Computed properties of Zn2AsF (R3m)

The starting structure is that of ZnS (F-43m), with S replaced by equal parts of As and F in one ordered arrangement.

How was it computed?
Structure relaxed by PBEsol in a DFT program. Relaxed separately: the machine-learned potential SevenNet-l3i5.

Computing times, on virtual CPUs of a shared Intel Xeon (Granite Rapids) server
Method | k-points | One run
PBEsol | 11×11×11 | 72 s on 1 CPU
SevenNet-l3i5 | n/a | under 1 s on 1 CPU
One run is the wall time to compute the 4-atom cell from scratch, at fixed geometry with those k-points, plus any analysis of its bands, orbitals and charges, which differs between methods.

A machine-learned potential finds that this structure, once disturbed, distorts and gains at least 169 meV per atom. The density of states is a broadened average over interpolated bands, and can be 20% or more from the value at the Fermi level itself.

What does the calculation predict?
Formation energy (eV/atom): PBEsol gives −0.652, SevenNet-l3i5 gives −0.669
Volume per atom (Å³): PBEsol gives 16.20, SevenNet-l3i5 gives 17.54
Density of states at E_F (states/eV per atom): PBEsol gives 0.04
Highest phonon at Γ (cm⁻¹): PBEsol gives 343, SevenNet-l3i5 gives 305

It has no band gap in PBEsol, and the states at the Fermi level are mainly As p and Zn s. r2SCAN in a DFT program has no result, as it relaxes the crystal to another structure.

What is known of its stability?
At 0 K, PBEsol finds it unstable, with imaginary vibration at the zone centre (down to 64i cm⁻¹).

Where are the atoms?
The crystal is trigonal, R3m (No. 160, hexagonal axes), with a = 4.158 Å, c = 12.986 Å. Its sites are F 3a (0, 0, 0.3447); Zn 3a (0, 0, 0.0459), 3a (0, 0, 0.5005); As 3a (0, 0, 0.8589).